Relaxed structures: Ag3SbS3

Hydrostatic pressure was applied to Ag3SbS3. The atoms and the lattice relaxed at each pressure.

Ag3SbS3 (R3c), relaxed in PBE:
{"group": "R3c", "cell": {"a": 10.933, "c": 9.639}, "sites": [["Ag", "18b", 0.0817, 0.3763, 0.9625], ["S", "18b", 0.1049, 0.5505, 0.2959], ["Sb", "6a", 0, 0, 0.499]]}

Ag3SbS3 (R3c), at 0.5 GPa, relaxed in PBE:
{"group": "R3c", "cell": {"a": 10.888, "c": 9.505}, "sites": [["Ag", "18b", 0.0845, 0.3786, 0.9635], ["S", "18b", 0.1053, 0.5479, 0.2961], ["Sb", "6a", 0, 0, 0.4953]]}

Ag3SbS3 (R3c), at 1 GPa, relaxed in PBE:
{"group": "R3c", "cell": {"a": 10.847, "c": 9.394}, "sites": [["Ag", "18b", 0.0869, 0.3806, 0.9643], ["S", "18b", 0.1056, 0.5456, 0.2963], ["Sb", "6a", 0, 0, 0.4921]]}

Ag3SbS3 (R3c), at 1.5 GPa, relaxed in PBE:
{"group": "R3c", "cell": {"a": 10.811, "c": 9.295}, "sites": [["Ag", "18b", 0.0887, 0.382, 0.965], ["S", "18b", 0.1045, 0.2275, 0.6299], ["Sb", "6a", 0, 0, 0.4894]]}

Ag3SbS3 (R3c), at 2 GPa, relaxed in PBE:
{"group": "R3c", "cell": {"a": 10.777, "c": 9.208}, "sites": [["Ag", "18b", 0.0904, 0.3832, 0.9654], ["S", "18b", 0.1025, 0.2273, 0.6303], ["Sb", "6a", 0, 0, 0.487]]}

Ag3SbS3 (R3c), at 2 GPa, relaxed in r2SCAN:
{"group": "R3c", "cell": {"a": 10.798, "c": 8.955}, "sites": [["Ag", "18b", 0.0883, 0.3798, 0.9639], ["S", "18b", 0.0986, 0.2251, 0.6315], ["Sb", "6a", 0, 0, 0.488]]}
